Relaxed structures: PbS

The crystal structure of PbS was changed from Cmcm to Cmc21 or rocksalt. The composition was held, and the atoms and the lattice relaxed within each structure's symmetry.

PbS (Cmcm), unstable to distortion according to a learned potential, relaxed in rev-vdW-DF2 (VASP):
{"group": "Cmcm", "cell": {"a": 4.137, "b": 11.721, "c": 4.289}, "sites": [["Pb", "4c", 0, 0.1278, 0.75], ["S", "4c", 0, 0.3591, 0.75]]}

PbS (Cmcm), unstable to distortion according to a learned potential, relaxed in vdW-DF2 (SIESTA):
{"group": "Cmcm", "cell": {"a": 4.314, "b": 12.588, "c": 4.452}, "sites": [["Pb", "4c", 0, 0.1343, 0.75], ["S", "4c", 0, 0.3577, 0.75]]}

PbS (P63mc), relaxed in rev-vdW-DF2 (VASP):
{"group": "P6_3mc", "cell": {"a": 4.103, "c": 7.415}, "sites": [["Pb", "2a", 0, 0, 0.0233], ["S", "2b", "1/3", "2/3", 0.7975]]}

PbS (P63mc), relaxed in vdW-DF2 (SIESTA):
{"group": "P6_3mc", "cell": {"a": 4.274, "c": 7.76}, "sites": [["Pb", "2a", 0, 0, 0.0153], ["S", "2b", "1/3", "2/3", 0.8055]]}

PbS (Fm-3m), relaxed in vdW-DF2 (SIESTA):
{"group": "Fm-3m", "cell": {"a": 6.193}, "sites": [["Pb", "4a", 0, 0, 0], ["S", "4b", 0, 0, 0.5]]}
